Relaxed structures: In4Ga2P3As3

In In4Ga2P3As3, every P atom was replaced by N or Sb. Each began in the structure of In4Ga2P3As3, and the atoms and the lattice relaxed within its symmetry.

In4Ga2P3As3 (P-4m2), relaxed in PBEsol (VASP):
{"group": "P-4m2", "cell": {"a": 4.122, "c": 17.573}, "sites": [["As", "1c", 0.5, 0.5, 0.5], ["As", "2f", 0.5, 0.5, 0.1748], ["Ga", "2g", 0, 0.5, 0.578], ["In", "2g", 0, 0.5, 0.2651], ["In", "2g", 0, 0.5, 0.9154], ["P", "1a", 0, 0, 0], ["P", "2e", 0, 0, 0.3502]]}

In4Ga2P3As3 (P-4m2), relaxed in SG4 (VASP):
{"group": "P-4m2", "cell": {"a": 4.114, "c": 17.538}, "sites": [["As", "1c", 0.5, 0.5, 0.5], ["As", "2f", 0.5, 0.5, 0.1751], ["Ga", "2g", 0, 0.5, 0.5779], ["In", "2g", 0, 0.5, 0.2654], ["In", "2g", 0, 0.5, 0.9154], ["P", "1a", 0, 0, 0], ["P", "2e", 0, 0, 0.3506]]}

In4Ga2P3As3 (P-4m2), relaxed in TPSSh (VASP):
{"group": "P-4m2", "cell": {"a": 4.143, "c": 17.725}, "sites": [["As", "1c", 0.5, 0.5, 0.5], ["As", "2f", 0.5, 0.5, 0.1749], ["Ga", "2g", 0, 0.5, 0.5777], ["In", "2g", 0, 0.5, 0.265], ["In", "2g", 0, 0.5, 0.9152], ["P", "1a", 0, 0, 0], ["P", "2e", 0, 0, 0.3503]]}

In4Ga2N3As3 (P-4m2), relaxed in PBEsol (VASP):
{"group": "P-4m2", "cell": {"a": 3.772, "c": 16.457}, "sites": [["As", "1c", 0.5, 0.5, 0.5], ["As", "2f", 0.5, 0.5, 0.1768], ["Ga", "2g", 0, 0.5, 0.5895], ["In", "2g", 0, 0.5, 0.2835], ["In", "2g", 0, 0.5, 0.9293], ["N", "1a", 0, 0, 0], ["N", "2e", 0, 0, 0.3536]]}

In4Ga2Sb3As3 (P-4m2), relaxed in r2SCAN (VASP):
{"group": "P-4m2", "cell": {"a": 4.375, "c": 18.646}, "sites": [["As", "1c", 0.5, 0.5, 0.5], ["As", "2f", 0.5, 0.5, 0.174], ["Ga", "2g", 0, 0.5, 0.5709], ["In", "2g", 0, 0.5, 0.2552], ["In", "2g", 0, 0.5, 0.9072], ["Sb", "1a", 0, 0, 0], ["Sb", "2e", 0, 0, 0.3485]]}

In4Ga2Sb3As3 (P-4m2), relaxed in PBEsol (VASP):
{"group": "P-4m2", "cell": {"a": 4.36, "c": 18.554}, "sites": [["As", "1c", 0.5, 0.5, 0.5], ["As", "2f", 0.5, 0.5, 0.174], ["Ga", "2g", 0, 0.5, 0.5708], ["In", "2g", 0, 0.5, 0.2552], ["In", "2g", 0, 0.5, 0.9072], ["Sb", "1a", 0, 0, 0], ["Sb", "2e", 0, 0, 0.3485]]}

In4Ga2Sb3As3 (P-4m2), relaxed in SG4 (VASP):
{"group": "P-4m2", "cell": {"a": 4.354, "c": 18.515}, "sites": [["As", "1c", 0.5, 0.5, 0.5], ["As", "2f", 0.5, 0.5, 0.1742], ["Ga", "2g", 0, 0.5, 0.5705], ["In", "2g", 0, 0.5, 0.2554], ["In", "2g", 0, 0.5, 0.907], ["Sb", "1a", 0, 0, 0], ["Sb", "2e", 0, 0, 0.3489]]}
